W3NbC4 (P4/mmm)

W3NbC4 was built from Ta3NbC4 (P4/mmm; itself made from TaC by substitution) by replacing Ta by W.

GPAW relaxed the cell in PBE, with GPAW's PBE PAW data sets, plane waves to 500 eV, Gaussian smearing of 0.1 eV. A copy was also relaxed with the machine-learned potential MACE-MPA-0.

Computing times, on virtual CPUs of a shared server
Method | k-points | One run
PBE (GPAW) | 12×12×5 | 2.2 min on 2 CPUs
LAK (VASP) | 12×12×5 | not given
MACE-MPA-0 | n/a | under 1 s on 1 CPU
One run is the wall time to compute the 8-atom cell from scratch, at fixed geometry with those k-points, plus any analysis of its bands, orbitals and charges, which differs between methods.

A machine-learned potential finds that this structure, once disturbed, distorts and gains at least 17 meV per atom. The density of states is a broadened average over interpolated bands, and can be 20% or more from the value at the Fermi level itself. The formation energy's elemental references include diamond-cubic C.

The crystal is tetragonal (P4/mmm). Its primitive cell in extended XYZ format, in Å:
8
Lattice="3.1112 0 0 0 3.1112 0 0 0 8.7942" pbc="T T T"
C 0 0 4.397
C 1.556 1.556 6.574
C 0 0 0
C 1.556 1.556 2.22
Nb 1.556 1.556 0
W 0 0 2.189
W 1.556 1.556 4.397
W 0 0 6.605

Property | PBE | MACE-MPA-0
Formation energy (eV/atom) | −0.001 | 0.044
Volume per atom (Å³) | 10.64 | 10.77
Bulk modulus (GPa) | n/a | 307
Density of states at E_F (states/eV per atom) | 0.49 | n/a

It has no band gap in PBE, and the states at the Fermi level are mainly W d.

At 0 K, MACE-MPA-0 finds it unstable, with imaginary vibration at the zone centre (down to 92i cm⁻¹).